Crystal record: Mg3CdMnZnO6 (Cm)

This crystal was built from Mg3CdZn2O6 (Cm; itself made from ZnO by substitution) by replacing 50% of the Zn by Mn in an ordered pattern.

The geometry is from PBEsol (VASP, 520 eV cutoff) under symmetry constraints. Values from the machine-learned potential PET-OMat-S follow a separate relaxation.

Computing times, on virtual CPUs of a shared server
Method | k-points | One run
PBEsol (VASP) | 10×6×10 | 7.4 min on 16 CPUs
PET-OMat-S | n/a | under 1 s on 1 CPU
One run is the wall time to compute the 12-atom cell from scratch, at fixed geometry with those k-points, plus any analysis of its bands, orbitals and charges, which differs between methods.

The density of states is a broadened average over interpolated bands, and can be 20% or more from the value at the Fermi level itself. PBEsol often misses the gap of magnetic compounds like this one. The formation energy's elemental references include antiferromagnetic fcc Mn. The spins were started parallel, and another order may lie lower.

The crystal is monoclinic (Cm). Its primitive cell in extended XYZ format, in Å:
12
Lattice="3.3209 0 0 0 -0.0394 -5.2603 -1.6605 8.7303 0.0163" pbc="T T T"
O 1.66 0.997 -0.426
O 0 7.54 -3.261
O 0 3.928 -0.632
O 0 2.119 -3.308
O 1.66 6.715 -0.643
O 1.66 4.826 -3.249
Mg 0 3.933 -2.627
Mg 1.66 6.69 -2.639
Mg 1.66 4.78 -5.24
Mn 0 7.726 -0.028
Zn 0 2.041 -0.01
Cd 1.66 0.902 -2.658

Property | PBEsol | PET-OMat-S
Formation energy (eV/atom) | −1.969 | n/a
Spin moment per atom (μB) | 0.41 | n/a
Volume per atom (Å³) | 12.71 | 13.29
Bulk modulus (GPa) | n/a | 109
Density of states within 0.4 eV of E_F (states/eV per atom) | 0.06 | n/a

It has no band gap in PBEsol, and the states at the Fermi level are mainly Mn d and O p.

At 0 K, PET-OMat-S finds no imaginary vibration in a supercell of 48 atoms.